Relaxed structures: Hf3Ti2N5

In Hf3Ti2N5, every Hf atom was replaced by Zr or Nb. Each began in the structure of Hf3Ti2N5, and the atoms and the lattice relaxed within its symmetry.

Hf3Ti2N5 (I4/mmm), relaxed in PBEsol (Quantum ESPRESSO):
{"group": "I4/mmm", "cell": {"a": 3.113, "c": 22.019}, "sites": [["Hf", "2a", 0, 0, 0], ["Hf", "4e", 0, 0, 0.1962], ["N", "2b", 0, 0, 0.5], ["N", "4e", 0, 0, 0.0988], ["N", "4e", 0, 0, 0.301], ["Ti", "4e", 0, 0, 0.4007]]}

Hf3Ti2N5 (I4/mmm), relaxed in PW91 (VASP):
{"group": "I4/mmm", "cell": {"a": 3.143, "c": 22.262}, "sites": [["Hf", "2a", 0, 0, 0], ["Hf", "4e", 0, 0, 0.1959], ["N", "2b", 0, 0, 0.5], ["N", "4e", 0, 0, 0.0987], ["N", "4e", 0, 0, 0.3006], ["Ti", "4e", 0, 0, 0.4006]]}

Hf3Ti2N5 (I4/mmm), relaxed in LAK (VASP):
{"group": "I4/mmm", "cell": {"a": 3.149, "c": 22.363}, "sites": [["Hf", "2a", 0, 0, 0], ["Hf", "4e", 0, 0, 0.1953], ["N", "2b", 0, 0, 0.5], ["N", "4e", 0, 0, 0.0984], ["N", "4e", 0, 0, 0.2998], ["Ti", "4e", 0, 0, 0.4002]]}

Hf3Ti2N5 (I4/mmm), relaxed in PBE (SIESTA):
{"group": "I4/mmm", "cell": {"a": 3.154, "c": 22.339}, "sites": [["Hf", "2a", 0, 0, 0], ["Hf", "4e", 0, 0, 0.1958], ["N", "2b", 0, 0, 0.5], ["N", "4e", 0, 0, 0.0987], ["N", "4e", 0, 0, 0.3008], ["Ti", "4e", 0, 0, 0.4008]]}

Zr3Ti2N5 (I4/mmm), relaxed in PW91 (VASP):
{"group": "I4/mmm", "cell": {"a": 3.175, "c": 22.387}, "sites": [["N", "2b", 0, 0, 0.5], ["N", "4e", 0, 0, 0.099], ["N", "4e", 0, 0, 0.3024], ["Ti", "4e", 0, 0, 0.4009], ["Zr", "2a", 0, 0, 0], ["Zr", "4e", 0, 0, 0.1964]]}

Zr3Ti2N5 (I4/mmm), relaxed in PBE (SIESTA):
{"group": "I4/mmm", "cell": {"a": 3.18, "c": 22.422}, "sites": [["N", "2b", 0, 0, 0.5], ["N", "4e", 0, 0, 0.099], ["N", "4e", 0, 0, 0.3025], ["Ti", "4e", 0, 0, 0.401], ["Zr", "2a", 0, 0, 0], ["Zr", "4e", 0, 0, 0.1966]]}

Nb3Ti2N5 (I4/mmm), relaxed in PBEsol (Quantum ESPRESSO):
{"group": "I4/mmm", "cell": {"a": 3.053, "c": 21.58}, "sites": [["N", "2b", 0, 0, 0.5], ["N", "4e", 0, 0, 0.1011], ["N", "4e", 0, 0, 0.3057], ["Nb", "2a", 0, 0, 0], ["Nb", "4e", 0, 0, 0.2024], ["Ti", "4e", 0, 0, 0.4031]]}

Nb3Ti2N5 (I4/mmm), relaxed in PW91 (VASP):
{"group": "I4/mmm", "cell": {"a": 3.096, "c": 21.964}, "sites": [["N", "2b", 0, 0, 0.5], ["N", "4e", 0, 0, 0.1011], ["N", "4e", 0, 0, 0.3067], ["Nb", "2a", 0, 0, 0], ["Nb", "4e", 0, 0, 0.203], ["Ti", "4e", 0, 0, 0.4037]]}

Nb3Ti2N5 (I4/mmm), relaxed in LAK (VASP):
{"group": "I4/mmm", "cell": {"a": 3.088, "c": 22.165}, "sites": [["N", "2b", 0, 0, 0.5], ["N", "4e", 0, 0, 0.1012], ["N", "4e", 0, 0, 0.3079], ["Nb", "2a", 0, 0, 0], ["Nb", "4e", 0, 0, 0.2048], ["Ti", "4e", 0, 0, 0.4046]]}

Nb3Ti2N5 (I4/mmm), relaxed in PBE (SIESTA):
{"group": "I4/mmm", "cell": {"a": 3.087, "c": 21.908}, "sites": [["N", "2b", 0, 0, 0.5], ["N", "4e", 0, 0, 0.1011], ["N", "4e", 0, 0, 0.306], ["Nb", "2a", 0, 0, 0], ["Nb", "4e", 0, 0, 0.2029], ["Ti", "4e", 0, 0, 0.4035]]}

Nb3Ti2N5 (I4/mmm), held on the lattice of Hf3Ti2N5, relaxed in PBEsol (Quantum ESPRESSO):
{"group": "I4/mmm", "cell": {"a": 3.113, "c": 22.019}, "sites": [["N", "2b", 0, 0, 0.5], ["N", "4e", 0, 0, 0.1009], ["N", "4e", 0, 0, 0.3053], ["Nb", "2a", 0, 0, 0], ["Nb", "4e", 0, 0, 0.2025], ["Ti", "4e", 0, 0, 0.4033]]}

Nb3Ti2N5 (I4/mmm), held on the lattice of Hf3Ti2N5, relaxed in PW91 (VASP):
{"group": "I4/mmm", "cell": {"a": 3.143, "c": 22.262}, "sites": [["N", "2b", 0, 0, 0.5], ["N", "4e", 0, 0, 0.1009], ["N", "4e", 0, 0, 0.3062], ["Nb", "2a", 0, 0, 0], ["Nb", "4e", 0, 0, 0.2029], ["Ti", "4e", 0, 0, 0.4038]]}

Nb3Ti2N5 (I4/mmm), held on the lattice of Hf3Ti2N5, relaxed in PBE (SIESTA):
{"group": "I4/mmm", "cell": {"a": 3.153, "c": 22.34}, "sites": [["N", "2b", 0, 0, 0.5], ["N", "4e", 0, 0, 0.1008], ["N", "4e", 0, 0, 0.3056], ["Nb", "2a", 0, 0, 0], ["Nb", "4e", 0, 0, 0.203], ["Ti", "4e", 0, 0, 0.4038]]}
